Relaxed structures from a DFT study of As on Al's site in MgAl2O4 (Fd-3m)

They can include metastable forms and reference structures, such as a clean host or a free molecule. Learned potentials proposed many of the starting structures, and made any amorphous part.

A periodic cell (Al51AsMg26O104, charge -1, atomic moments summing to 0.7 μB), relaxed in r2SCAN:
182
Lattice="12.1271 4.0424 0 4.0424 0 12.1271 0 -12.1271 4.0424" pbc="T T T"
Mg 9.066 1.022 1.021
O 4.174 -0.005 1.784
O 1.921 -2.101 1.941
O 9.997 -2.134 1.918
O 12.236 0.141 1.95
Al 2.029 -4.014 2.046
Al 8.092 -2.024 2.022
Al 6.063 -0.02 1.998
O 3.942 -4.144 2.143
O 6.191 -1.925 2.127
O 7.971 -0.115 2.133
Al 12.125 2.04 2.053
O 10.189 2.128 2.138
Mg 7.082 -5.044 3.037
Mg 11.109 -1.001 3.035
Mg 3.052 -0.931 3.059
O 6.167 -8.199 3.942
O 11.998 -5.963 3.902
O 3.938 -5.95 3.944
O 2.138 -4.151 3.948
O 10.211 -4.156 3.906
O 7.979 -1.915 3.93
O 6.175 -0.12 3.924
Al 8.077 -8.088 4.042
Al 2.025 -6.068 4.043
Al 10.098 -6.071 4.028
Al 12.111 -4.04 4.011
Al 6.063 -2.016 4.038
Al 8.068 -0.007 4.046
Al 10.069 2.01 4.043
O 11.962 2.109 3.954
O 4.154 -10.286 4.089
O 1.876 -7.977 4.106
O 9.99 -7.984 4.146
O 8.192 -6.18 4.146
Al 4.048 -4.03 4.052
O 5.959 -3.924 4.148
O 4.152 -2.118 4.149
O 12.24 -2.117 4.145
O 1.782 0.001 4.181
O 9.974 0.103 4.155
O 8.166 1.905 4.156
Mg 0.945 -11.193 4.988
Mg 9.125 -3.017 5.033
Mg 5.036 1.004 5.041
Mg 13.137 1.022 5.047
Mg 5.047 -7.081 5.073
O 5.93 -10.242 5.949
O 8.178 -7.975 5.949
O 9.999 -6.182 5.939
O 4.163 -3.92 5.946
O 12.201 -3.934 5.905
O 5.959 -2.118 5.94
Al 3.974 -10.233 6.001
O 3.864 -8.349 5.97
Al 1.972 -8.166 6.008
O 1.93 -6.211 5.961
O 8.184 0.108 5.959
O 9.979 1.902 5.958
O 2.035 -10.071 6.078
Al 10.083 -8.092 6.065
Al 8.089 -6.054 6.061
O 8.013 -4.147 6.125
Al 6.09 -4.022 6.058
Al 4.043 -2.021 6.063
Al 12.142 -2.024 6.056
Al 10.106 0 6.063
Al 14.122 4.022 6.068
O 11.977 -8.203 6.191
O 6.176 -5.93 6.19
O 2.126 -1.925 6.186
O 10.233 -1.902 6.169
O 3.922 -0.122 6.18
O 12.028 -0.108 6.167
Mg 7.047 -9.088 7.08
Mg 11.135 -5.07 7.062
Mg 3.049 -5.047 7.085
Mg 7.076 -1.022 7.079
O 3.754 -10.541 7.797
O 1.93 -8.348 7.902
O 6.303 -4.043 7.945
Al 1.959 -10.231 8.022
O 10.166 -8.211 7.986
O 8.038 -5.894 7.96
Al 8.155 -4.008 8.047
O 3.933 -1.925 7.977
O 12.046 -1.905 7.97
O 10.238 -0.102 7.971
As 4.044 -8.086 8.084
Al 12.057 -8.119 8.122
Al 6.127 -5.939 8.147
Al 10.143 -2.009 8.084
Al 4.037 -0.012 8.074
Al 12.145 0.007 8.08
Al 14.149 2.016 8.088
O 12.174 -6.234 8.208
O 10.046 -3.917 8.182
O 8.25 -2.109 8.172
O 5.946 0.108 8.178
O 14.038 0.12 8.203
O 12.233 1.915 8.196
O 6.156 -7.822 8.267
O 4.331 -5.63 8.371
Mg 9.077 -7.058 9.107
Mg 5.033 -3.112 9.067
Mg 13.166 -3.039 9.089
Mg 9.102 1.001 9.092
O 12.198 -7.981 10.043
O 14.035 -6.197 9.978
O 8.235 -3.924 9.977
O 10.024 -2.128 9.988
O 4.143 0.101 9.983
O 12.242 0.115 9.994
O 14.021 1.925 9.999
Al 8.07 -10.104 10.113
O 6.049 -6.099 10.09
Al 12.122 -6.073 10.107
Al 10.129 -4.035 10.103
Al 8.087 -2.04 10.073
Al 6.055 -0.029 10.081
Al 14.149 0.02 10.128
Al 12.12 2.024 10.104
O 6.155 -9.959 10.208
Al 6.113 -8.004 10.161
O 4.221 -7.82 10.198
Al 4.111 -5.937 10.167
O 10.213 -5.945 10.229
O 12.034 -4.152 10.218
O 6.164 -1.942 10.186
O 14.283 -1.885 10.219
O 7.975 -0.141 10.176
O 10.215 2.134 10.208
O 8.011 -8.193 10.264
O 3.912 -4.038 10.342
Mg 3.038 -9.089 11.095
Mg 11.086 -9.11 11.136
Mg 11.146 -1.022 11.105
Mg 15.159 3.019 11.111
Mg 7.14 -4.977 11.18
O 7.972 -10.01 12.024
O 14.252 -8.203 12.02
O 12.02 -5.947 12.023
O 10.222 -4.143 12.022
O 7.98 -1.95 11.97
O 6.173 -0.138 11.977
O 12.006 2.135 12.015
Al 6.059 -10.102 12.125
O 6.209 -8.192 12.063
Al 10.113 -6.057 12.14
O 3.93 -5.884 12.08
Al 12.134 -4.04 12.126
Al 6.064 -2.022 12.127
Al 14.158 -2.009 12.133
O 14.221 -0.099 12.051
Al 8.107 -0.048 12.065
Al 10.096 2.008 12.121
O 4.146 -10.22 12.225
Al 8.1 -8.087 12.158
Al 4.02 -3.994 12.19
O 14.044 -3.929 12.226
O 12.248 -2.135 12.238
O 10.034 0.099 12.203
O 10.001 -7.971 12.262
O 8.213 -6.164 12.267
O 5.955 -3.905 12.277
O 4.148 -2.093 12.283
Mg 5.058 -7.057 13.134
Mg 13.13 -7.083 13.132
Mg 9.096 -3.019 13.142
O 5.947 -10.233 14.032
O 12.243 -3.935 14.034
Al 4.036 -10.112 14.13
O 8.2 -7.974 14.062
O 10.005 -6.169 14.056
Al 14.148 -4.047 14.13
O 3.926 -8.195 14.234
Al 10.106 -8.081 14.165
Al 8.091 -6.058 14.166
O 14.249 -5.958 14.24
O 12.012 -8.192 14.262
O 6.18 -5.937 14.264
Mg 7.068 -9.113 15.162

A periodic cell (Al51AsMg26O104, charge +1, atomic moments summing to 0.9 μB), relaxed in r2SCAN:
182
Lattice="12.1271 4.0424 0 4.0424 0 12.1271 0 -12.1271 4.0424" pbc="T T T"
Mg 9.098 1.006 1.007
O 1.908 -2.132 1.912
O 9.995 -2.128 1.912
O 4.145 0.094 1.902
O 12.235 0.113 1.917
Al 2.021 -4.039 2.025
Al 8.085 -2.019 2.02
Al 6.065 -0.008 2.019
Al 12.124 2.022 2.023
O 3.933 -4.15 2.134
O 6.174 -1.912 2.13
O 7.972 -0.105 2.131
O 10.21 2.13 2.131
Mg 7.079 -5.047 3.028
Mg 3.031 -1.026 3.032
Mg 11.114 -1.008 3.034
O 6.175 -8.202 3.934
O 3.93 -5.952 3.934
O 12.011 -5.953 3.928
O 2.132 -4.153 3.939
O 10.207 -4.152 3.927
O 7.974 -1.911 3.93
O 6.173 -0.111 3.928
O 12.01 2.127 3.933
Al 8.087 -8.088 4.04
Al 2.019 -6.061 4.035
Al 10.1 -6.065 4.036
Al 4.044 -4.04 4.041
Al 12.109 -4.041 4.025
Al 6.066 -2.025 4.041
Al 8.086 -0.005 4.043
Al 10.103 2.016 4.041
O 4.145 -10.226 4.137
O 1.901 -7.981 4.135
O 1.9 0.093 4.146
O 9.995 -7.974 4.151
O 8.187 -6.174 4.153
O 5.956 -3.937 4.156
O 4.156 -2.133 4.154
O 12.237 -2.131 4.151
O 9.994 0.108 4.154
O 8.192 1.909 4.159
Mg 0.995 -11.131 5.037
Mg 5.08 -7.049 5.024
Mg 13.133 1.013 5.049
Mg 9.094 -3.03 5.05
Mg 5.079 0.981 5.079
O 9.993 -6.176 5.949
O 12.22 -3.939 5.942
Al 4.025 -10.158 6.012
O 5.931 -10.214 5.958
Al 1.969 -8.102 6.011
O 8.193 -7.972 5.952
O 1.915 -6.196 5.956
O 4.158 -3.932 5.955
O 5.955 -2.127 5.954
O 8.19 0.112 5.955
O 9.998 1.91 5.955
O 3.914 -8.214 6.105
Al 10.104 -8.087 6.06
Al 8.091 -6.061 6.06
Al 6.069 -4.033 6.063
Al 4.043 -2.021 6.064
Al 12.119 -2.019 6.059
Al 10.106 0 6.063
Al 8.094 2.018 6.069
Al 14.143 4.033 6.064
O 2.122 -10.005 6.164
O 12.013 -8.196 6.176
O 6.171 -5.956 6.196
O 7.976 -4.152 6.174
O 2.13 -1.915 6.173
O 10.215 -1.91 6.172
O 3.927 -0.111 6.173
O 12.023 -0.112 6.172
Mg 7.103 -9.122 7.049
Mg 3.006 -5.024 7.048
Mg 11.102 -5.055 7.07
Mg 7.079 -1.013 7.077
O 3.913 -10.065 7.956
O 2.062 -8.214 7.955
O 10.208 -8.2 7.974
O 7.992 -5.944 7.981
O 6.185 -4.136 7.982
O 3.929 -1.91 7.973
O 12.02 -1.909 7.969
O 10.218 -0.108 7.972
Al 1.968 -10.158 8.067
As 4.043 -8.085 8.085
Al 12.109 -8.1 8.087
Al 6.117 -6.011 8.102
Al 8.103 -4.027 8.082
Al 10.109 -2.016 8.085
Al 4.041 -0.003 8.086
Al 12.126 0.005 8.083
Al 14.146 2.025 8.086
O 6.024 -7.955 8.214
O 12.219 -6.183 8.188
O 4.172 -6.105 8.214
O 10.004 -3.927 8.195
O 8.201 -2.127 8.194
O 5.953 0.111 8.188
O 14.039 0.112 8.199
O 12.238 1.911 8.196
Mg 9.109 -7.072 9.099
Mg 5.055 -3.015 9.096
Mg 13.109 -3.005 9.121
Mg 9.098 1.009 9.093
O 12.235 -7.975 9.996
O 5.963 -6.165 10.005
O 14.041 -6.171 9.974
O 8.199 -3.931 9.993
O 10.002 -2.13 9.996
O 4.151 0.108 9.994
O 12.241 0.105 9.996
O 14.038 1.913 9.997
O 4.172 -7.956 10.065
Al 12.12 -6.066 10.109
Al 10.107 -4.04 10.109
Al 8.088 -2.022 10.104
Al 6.063 -0.003 10.103
Al 14.149 0.009 10.108
Al 12.127 2.019 10.107
O 6.17 -9.974 10.214
O 7.991 -8.188 10.228
Al 6.116 -8.068 10.159
Al 4.06 -6.011 10.158
O 10.218 -5.951 10.22
O 12.019 -4.156 10.217
O 3.941 -4.136 10.225
O 6.177 -1.91 10.216
O 14.282 -1.913 10.212
O 7.977 -0.113 10.21
O 10.217 2.128 10.215
Mg 3.005 -9.121 11.146
Mg 11.118 -9.098 11.119
Mg 7.09 -5.038 11.132
Mg 11.114 -1.006 11.119
Mg 15.158 3.033 11.117
O 7.975 -9.996 12.019
O 6.184 -8.188 12.035
O 14.256 -8.19 12.013
O 12.024 -5.952 12.016
O 3.94 -5.944 12.033
O 10.217 -4.152 12.018
O 7.977 -1.917 12.013
O 6.176 -0.113 12.014
O 14.26 -0.11 12.015
O 12.015 2.127 12.022
Al 6.066 -10.109 12.135
Al 8.102 -8.086 12.144
Al 10.111 -6.062 12.132
Al 4.041 -4.026 12.143
Al 12.124 -4.039 12.129
Al 6.064 -2.021 12.127
Al 14.147 -2.016 12.135
Al 8.087 -0.016 12.111
Al 10.108 2.016 12.119
O 4.155 -10.218 12.236
O 10.004 -7.975 12.242
O 8.2 -6.174 12.242
O 5.952 -3.929 12.241
O 14.037 -3.925 12.235
O 4.151 -2.125 12.241
O 12.24 -2.127 12.232
O 9.995 0.111 12.239
Mg 13.132 -7.08 13.141
Mg 9.097 -3.033 13.138
Mg 5.054 -7.071 13.152
O 5.95 -10.219 14.037
O 8.201 -7.974 14.044
O 10.001 -6.174 14.044
O 12.236 -3.928 14.034
Al 4.038 -10.11 14.148
Al 8.089 -6.06 14.149
Al 14.142 -4.041 14.146
Al 10.112 -8.086 14.15
O 3.926 -8.196 14.252
O 12.018 -8.199 14.262
O 14.254 -5.954 14.252
O 6.176 -5.95 14.26
Mg 7.073 -9.098 15.145

A periodic cell (Al51AsMg26O104, charge -4), relaxed in r2SCAN:
182
Lattice="12.1271 4.0424 0 4.0424 0 12.1271 0 -12.1271 4.0424" pbc="T T T"
Mg 9.042 1.011 1.013
O 4.189 -0.055 1.722
O 1.912 -2.077 1.935
O 9.971 -2.146 1.876
O 12.226 0.164 1.924
Al 2.018 -4 2.032
Al 8.078 -2.031 1.997
Al 6.039 -0.011 1.986
Al 12.104 2.041 2.037
O 3.931 -4.132 2.13
O 6.186 -1.927 2.118
O 7.951 -0.125 2.122
O 10.168 2.11 2.113
Mg 7.085 -5.029 3.045
Mg 11.077 -0.981 2.964
Mg 3.047 -0.822 3.07
O 11.965 -5.964 3.841
O 10.164 -4.152 3.816
O 3.919 -5.932 3.94
O 2.122 -4.135 3.922
Al 12.063 -4.004 3.917
O 7.961 -1.917 3.912
O 6.14 -0.108 3.923
O 11.917 2.072 3.932
O 4.172 -10.346 4.013
O 6.178 -8.2 3.956
O 1.783 -7.938 4.001
Al 1.989 -6.063 4.003
Al 10.092 -6.066 4.008
Al 4.026 -4.024 4.041
Al 6.039 -2.003 4.03
Al 8.036 -0.003 4.046
Al 10.018 1.989 4.017
Al 8.074 -8.091 4.067
O 9.982 -7.989 4.143
O 8.196 -6.178 4.136
O 5.935 -3.913 4.131
O 4.125 -2.109 4.132
O 12.208 -2.05 4.073
O 9.95 0.083 4.124
O 1.7 -0.051 4.206
O 8.14 1.881 4.165
Mg 0.873 -11.227 4.932
Mg 9.147 -3.009 4.997
Mg 13.12 1.025 5.028
Mg 5.002 -7.106 5.111
O 3.728 -8.371 5.718
O 12.069 -3.878 5.729
Al 3.904 -10.176 5.918
O 5.905 -10.248 5.913
O 1.888 -6.203 5.91
O 10.03 -6.161 5.918
O 4.145 -3.929 5.937
O 5.936 -2.115 5.925
O 9.986 1.852 5.948
O 1.965 -10.107 5.954
Al 1.923 -8.191 5.954
O 8.159 -7.978 5.955
Al 6.079 -4.032 6.044
Al 4.025 -2.02 6.048
Al 12.126 -2.03 6.006
Al 10.107 -0.022 6.044
O 8.205 0.066 5.958
Al 10.051 -8.087 6.075
Al 8.11 -6.033 6.052
O 7.992 -4.1 6.061
O 12.023 -0.11 6.15
Al 8.11 1.987 6.132
Al 14.061 4 6.066
O 11.938 -8.227 6.181
O 6.194 -5.938 6.173
O 2.113 -1.951 6.187
O 10.225 -1.892 6.154
O 3.897 -0.133 6.166
Mg 3.069 -5.129 7.08
Mg 11.286 -5.019 7.076
Mg 7.059 -1.023 7.063
Mg 6.875 -9.063 7.188
O 3.608 -10.688 7.634
O 13.508 -4.402 7.67
O 8.13 -5.772 7.887
O 6.295 -4.038 7.913
Al 1.856 -10.187 8.019
O 10.103 -8.255 7.98
Al 8.168 -3.974 7.996
O 3.93 -1.936 7.966
O 12.061 -1.908 7.954
O 10.253 -0.115 7.969
Al 11.991 -8.172 8.145
Al 10.167 -2.015 8.072
Al 4.03 -0.012 8.055
Al 12.158 -0.019 8.061
Al 14.151 1.994 8.077
O 12.045 -6.354 8.239
Al 6.158 -5.974 8.163
O 10.071 -3.89 8.151
O 8.252 -2.097 8.152
O 5.944 0.072 8.201
O 14.054 0.094 8.181
O 12.233 1.892 8.194
O 4.344 -5.787 8.322
O 6.701 -7.676 8.467
As 4.081 -8.775 8.622
Mg 8.886 -7.116 9.04
Mg 13.231 -3.13 9.037
Mg 4.993 -11.009 9.105
Mg 5.043 -3.122 9.05
Mg 9.15 0.946 9.153
O 8.24 -3.908 9.947
O 13.875 -6.279 10.025
O 10.02 -2.125 9.972
O 4.128 0.084 9.977
O 12.249 0.101 9.976
O 14.023 1.903 9.985
O 12.12 -8.073 10.072
Al 12.028 -6.147 10.104
Al 4.17 -5.959 10.126
O 6.096 -5.964 10.104
Al 10.117 -4.057 10.068
Al 8.086 -2.054 10.054
Al 6.042 -0.048 10.079
Al 14.153 -0.013 10.104
Al 12.131 2.015 10.102
Al 6.232 -7.999 10.203
O 10.13 -5.979 10.223
O 11.995 -4.18 10.198
O 6.158 -1.962 10.178
O 14.292 -1.91 10.197
O 7.97 -0.18 10.169
O 10.245 2.131 10.216
O 6.298 -10.047 10.331
O 3.907 -4.051 10.302
O 8.143 -8.256 10.418
O 4.444 -7.707 10.479
Mg 3.102 -9.132 10.918
Mg 11.165 -1.047 11.076
Mg 15.132 3.015 11.095
Mg 11.021 -9.155 11.172
Mg 7.194 -4.937 11.212
O 7.974 -1.978 11.949
O 14.241 -8.236 12.023
O 11.962 -5.962 12.022
O 10.193 -4.144 12.005
O 6.158 -0.161 11.96
Al 8.117 -0.076 12.041
O 14.198 -0.093 12.02
O 12.015 2.13 12.007
O 8.051 -10.066 12.127
Al 10.086 -6.062 12.143
O 3.908 -5.831 12.107
Al 12.124 -4.06 12.077
Al 6.058 -2.022 12.124
Al 14.165 -2.031 12.09
Al 10.101 1.995 12.117
O 4.157 -10.239 12.216
Al 6.108 -10.125 12.162
O 6.311 -8.231 12.153
Al 8.151 -8.142 12.246
Al 4.009 -3.991 12.161
O 14.039 -3.959 12.162
O 12.244 -2.153 12.21
O 10.062 0.076 12.171
O 10.033 -7.974 12.335
O 8.218 -6.171 12.305
O 5.951 -3.886 12.271
O 4.135 -2.092 12.256
Mg 5.053 -7.074 13.044
Mg 13.109 -7.092 13.09
Mg 9.093 -3.012 13.14
O 12.22 -3.946 13.989
O 5.944 -10.255 14.057
Al 4.02 -10.119 14.09
O 8.229 -7.972 14.128
O 10.004 -6.151 14.08
Al 14.125 -4.073 14.055
O 3.893 -8.197 14.159
Al 10.127 -8.065 14.207
Al 8.085 -6.056 14.181
O 14.224 -5.978 14.198
O 6.167 -5.923 14.224
O 12.031 -8.194 14.275
Mg 7.06 -9.101 15.219

A periodic cell (Al23AsMg12O48, charge -4), relaxed in r2SCAN:
84
Lattice="-8.0847 -4.0424 4.0424 -4.0424 4.0424 8.0847 -4.0424 8.0847 -4.0424" pbc="T T T"
Al -4.008 6.118 -1.914
Al -6.097 8.103 -1.912
O -5.96 6.243 -1.806
O -3.74 4.329 -1.559
O -9.778 4.032 -0.209
Al -7.947 4.048 -0.107
Al -2.017 1.993 0.005
O -7.884 5.843 0.006
O -4.21 6.281 0.047
O -6.061 8.026 0.03
O -3.945 1.883 0.124
O -6.066 4.158 0.111
Al -6.069 6.106 0.055
Mg -11.228 4.712 0.89
Mg -7.145 0.977 1.009
Mg -7.251 9.092 1.288
O -8.476 7.661 1.528
O -7.906 4.075 1.804
O -3.962 0.101 1.942
O -2.156 1.914 1.942
O -6.199 5.948 1.947
Al -10.091 0.066 2.037
O -10.091 2 2.027
Al -4.05 2.006 2.04
Al -6.047 4.048 1.993
O -10.137 5.889 1.989
Al -8.188 5.956 1.952
O -5.955 2.12 2.107
O -4.133 3.921 2.126
O -8.157 -0.176 2.18
O -12.338 4.029 2.327
Mg -9.061 3.211 3.064
Mg -5.097 7.09 3.08
Mg -5.022 -1.03 3.156
O -10.422 7.7 3.645
O -8.338 5.8 3.767
O -8.205 -2.023 3.913
O -4.176 2.127 3.945
O -5.952 3.948 3.898
Al -10.144 5.956 3.93
As -8.513 8.955 3.863
O -9.919 -0.188 3.997
Al -8.121 -0.015 4.005
O -6.306 0.125 4.027
Al -6.123 2.027 4
Al -4.031 4.021 4.039
O -8.049 1.947 4.086
Al -12.23 4.068 4.161
O -10.32 4.085 4.214
O -12.092 5.885 4.219
O -7.658 10.784 4.421
Mg -11.136 0.971 4.94
Mg -10.868 9.12 4.91
Mg -7.117 5.071 5.008
O -8.058 0.11 5.845
O -6.302 1.976 5.809
Al -6.169 -0.165 5.914
O -3.913 4.144 5.928
O -10.176 5.947 5.921
Al -8.119 2.02 6.006
Al -14.051 8.097 6.04
Al -10.132 4.043 6.074
O -12.019 4.172 6.052
Al -12.082 6.093 6.052
O -12.107 7.992 6.053
O -10.023 2.111 6.165
O -8.226 3.944 6.174
O -13.978 6.216 6.198
O -5.975 6.159 6.155
Mg -5.111 3.017 7.038
Mg -9.045 7.084 7.029
Mg -9.015 -1.033 7.084
O -8.192 2.124 7.949
O -12.086 6.251 7.922
O -10.003 3.918 7.988
Al -10.091 2.005 8.077
Al -8.089 4.021 8.1
O -10.19 0.098 8.175
O -12.007 1.888 8.187
O -6.203 4.154 8.222
Al -14.017 6.133 8.151
O -13.821 4.321 8.348
O -10.184 1.916 9.979
Al -12.122 1.993 10.11

A periodic cell (Al23AsMg12O48, charge -3, atomic moments summing to 0.6 μB), relaxed in r2SCAN:
84
Lattice="-8.0847 -4.0424 4.0424 -4.0424 4.0424 8.0847 -4.0424 8.0847 -4.0424" pbc="T T T"
Al -3.958 6.138 -1.964
Al -6.074 8.062 -1.977
O -5.919 6.154 -1.936
O -3.721 4.349 -1.738
O -9.862 3.991 -0.168
Al -7.97 3.987 -0.117
O -6.038 7.929 -0.078
Al -1.982 2.012 0.041
O -6.067 4.091 0.024
O -7.91 5.818 -0.04
Al -6.052 6.004 -0.03
O -4.208 6.201 -0.021
O -3.908 1.907 0.126
Mg -11.202 4.824 0.939
Mg -7.103 1.023 1.028
Mg -7.127 9.038 1.094
O -8.373 7.714 1.623
O -7.884 4.012 1.726
O -3.938 0.102 1.938
O -2.127 1.907 1.948
Al -8.183 5.913 1.872
O -6.178 5.871 1.85
Al -4.021 2.014 2.042
Al -6.031 4.01 1.965
O -10.166 6.037 1.987
Al -10.125 7.975 2.006
O -10.085 2.097 2.067
O -5.913 2.116 2.136
O -4.119 3.926 2.141
O -8.119 -0.11 2.232
Al -9.995 0.14 2.18
O -12.303 3.981 2.266
Mg -5.033 -1.004 3.14
Mg -5.188 7.025 3.129
Mg -8.988 3.31 3.152
O -8.507 5.432 3.635
O -10.32 7.759 3.804
O -5.931 3.933 3.934
Al -10.233 5.941 3.947
O -8.161 -1.948 3.98
O -9.907 -0.111 4.048
O -4.135 2.135 3.958
Al -8.057 0.008 4.092
O -6.239 0.156 4.106
Al -6.059 2.031 4.066
Al -12.236 3.996 4.147
Al -4.033 4.045 4.058
As -7.547 7.499 4.133
O -7.958 1.988 4.189
O -12.14 5.854 4.207
O -10.404 4.02 4.254
O -7.802 10.463 4.329
Mg -11.112 1.034 5.039
Mg -7.077 5.172 5.001
Mg -11.041 9.046 4.996
O -8.007 0.145 5.935
O -10.222 5.91 5.927
O -6.14 1.887 5.989
O -3.902 4.148 5.967
Al -8.063 2.039 6.079
Al -10.149 4.027 6.093
O -12.098 4.115 6.065
Al -12.148 6.016 6.069
O -12.206 7.926 6.078
Al -14.108 8.072 6.057
O -9.993 2.127 6.221
O -8.182 3.953 6.195
O -14.063 6.162 6.211
O -5.878 6.154 6.282
Mg -8.987 7.05 6.951
Mg -9.038 -1.013 7.092
Mg -5.02 3.014 7.112
O -12.144 6.2 7.916
O -8.174 2.143 7.995
O -9.99 3.938 8.006
Al -10.093 2.027 8.114
Al -8.073 4.05 8.101
O -10.2 0.111 8.198
O -12.006 1.91 8.228
O -6.166 4.14 8.234
Al -14.092 6.181 8.185
O -13.848 4.4 8.44
O -10.187 1.918 10.012
Al -12.104 2.02 10.159

A periodic cell (Al23AsMg12O48, charge +2), relaxed in HSE06:
84
Lattice="-8.0847 -4.0424 4.0424 -4.0424 4.0424 8.0847 -4.0424 8.0847 -4.0424" pbc="T T T"
Al -4.045 6.107 -1.98
O -5.929 6.17 -1.912
O -10.006 3.929 -0.095
O -4.142 6.159 -0.114
O -5.94 7.968 -0.113
Al -2.02 2.017 0.008
Al -8.081 4.043 -0.002
Al -6.062 6.064 0
O -3.925 1.913 0.108
O -6.183 4.159 0.113
O -7.982 5.968 0.112
Mg -7.048 1.003 1.013
Mg -11.111 5.088 1.014
Mg -7.039 9.128 0.978
O -3.922 0.109 1.905
O -10.245 1.877 1.88
O -2.13 1.91 1.911
O -7.987 4.155 1.923
O -6.193 5.957 1.913
Al -2.024 0.01 2.014
Al -4.04 2.021 2.021
Al -6.056 4.032 2.028
Al -8.077 6.02 1.978
O -8.199 -0.1 2.118
Al -10.061 -0.011 2.064
O -5.951 2.133 2.131
O -12.22 3.929 2.119
O -4.158 3.934 2.136
O -9.962 6.207 2.163
O -8.157 8.01 2.211
Mg -5.053 -1.003 3.008
Mg -9.097 2.997 3.028
Mg -5.018 7.041 2.999
O -8.195 -1.894 3.929
O -10.007 -0.101 3.925
O -4.156 2.13 3.934
O -5.958 3.932 3.934
Al -8.083 0 4.042
Al -6.06 2.025 4.033
Al -12.127 4.042 4.044
Al -4.042 4.043 4.043
Al -10.147 6.02 4.047
O -8.16 6.255 3.965
O -9.913 8.01 3.968
As -8.082 8.086 4.042
O -10.202 4.155 4.138
O -12.013 5.968 4.144
O -6.251 8.159 4.117
O -8.005 9.916 4.119
O -6.158 0.101 4.159
O -7.97 1.894 4.155
Mg -11.112 1.003 5.076
Mg -7.04 5.031 5.085
Mg -11.147 9.128 5.086
O -12.012 4.159 5.942
O -10.212 5.957 5.931
O -8.008 8.158 5.873
Al -6.105 0.011 6.02
O -7.966 0.101 5.967
O -6.17 1.89 5.954
O -3.932 4.153 5.959
Al -8.091 2.025 6.065
Al -10.097 4.032 6.069
Al -12.125 6.064 6.064
O -9.993 2.132 6.173
O -8.191 3.932 6.167
O -14.038 6.17 6.195
O -5.953 6.195 6.172
O -12.237 7.968 6.185
Mg -5.083 3.055 7.041
Mg -9.117 -1.003 7.072
Mg -9.126 7.041 7.107
O -8.191 2.129 7.969
O -9.987 3.934 7.967
O -12.238 6.159 7.984
Al -10.104 2.021 8.084
Al -8.081 4.042 8.083
Al -14.103 6.107 8.079
O -10.22 0.109 8.202
O -12.017 1.913 8.2
O -6.165 4.153 8.193
O -10.214 1.91 9.995
Al -10.111 0.011 10.1
Al -12.116 2.018 10.105

A periodic cell (Al23AsMg12O48, charge +1, net moment 1 μB), relaxed in HSE06:
84
Lattice="-8.0847 -4.0424 4.0424 -4.0424 4.0424 8.0847 -4.0424 8.0847 -4.0424" pbc="T T T"
Al -4.026 6.109 -1.974
O -5.931 6.168 -1.916
O -9.983 3.941 -0.107
O -4.149 6.179 -0.094
O -5.954 7.967 -0.112
Al -2.02 2.022 0.004
Al -8.069 4.043 -0.014
Al -6.061 6.064 0
O -3.926 1.909 0.112
O -6.169 4.161 0.111
O -7.973 5.948 0.094
Mg -7.06 1.008 1.014
Mg -11.126 5.053 0.999
Mg -7.051 9.119 0.981
O -3.927 0.107 1.909
O -10.21 1.914 1.915
O -2.132 1.909 1.911
O -7.976 4.144 1.9
O -6.192 5.959 1.915
Al -2.022 0.004 2.019
Al -4.04 2.021 2.021
Al -6.058 4.039 2.023
Al -8.097 6.018 1.973
O -8.185 -0.103 2.136
Al -10.059 0.012 2.066
O -5.949 2.134 2.131
O -12.232 3.941 2.142
O -4.154 3.936 2.133
O -9.997 6.171 2.127
O -8.208 7.959 2.081
Mg -5.054 -1.008 3.02
Mg -9.082 3.032 3.043
Mg -5.022 7.05 3.011
O -8.198 -1.909 3.927
O -9.989 -0.103 3.94
O -4.154 2.133 3.93
O -5.952 3.929 3.933
O -8.21 6.124 3.915
O -10.044 7.959 3.917
Al -8.083 0 4.042
Al -6.061 2.021 4.037
Al -4.039 4.042 4.04
Al -10.151 6.018 4.028
As -8.083 8.085 4.042
O -6.177 0.103 4.144
Al -12.139 4.042 4.056
O -10.225 4.144 4.149
O -7.967 1.909 4.158
O -12.031 5.948 4.151
O -6.121 8.21 4.167
O -7.956 10.046 4.169
Mg -11.111 1.008 5.064
Mg -7.051 5.029 5.074
Mg -11.143 9.119 5.074
O -7.981 0.104 5.948
O -10.21 5.959 5.933
Al -6.106 -0.012 6.019
O -6.167 1.892 5.958
O -12.014 4.161 5.956
O -3.931 4.156 5.953
O -7.957 8.21 6.004
Al -8.087 2.021 6.065
Al -10.102 4.039 6.067
Al -12.125 6.064 6.063
O -9.994 2.134 6.176
O -8.192 3.929 6.173
O -14.04 6.168 6.194
O -5.956 6.193 6.169
O -12.236 7.967 6.171
Mg -9.105 -1.008 7.071
Mg -5.072 3.056 7.053
Mg -9.114 7.05 7.103
O -8.195 2.133 7.971
O -9.992 3.936 7.971
O -12.219 6.179 7.975
Al -10.104 2.021 8.084
Al -8.085 4.042 8.086
Al -14.099 6.109 8.099
O -10.216 0.107 8.198
O -12.013 1.909 8.198
O -6.171 4.156 8.194
O -10.214 1.909 9.993
Al -10.106 0.004 10.102
Al -12.12 2.022 10.105
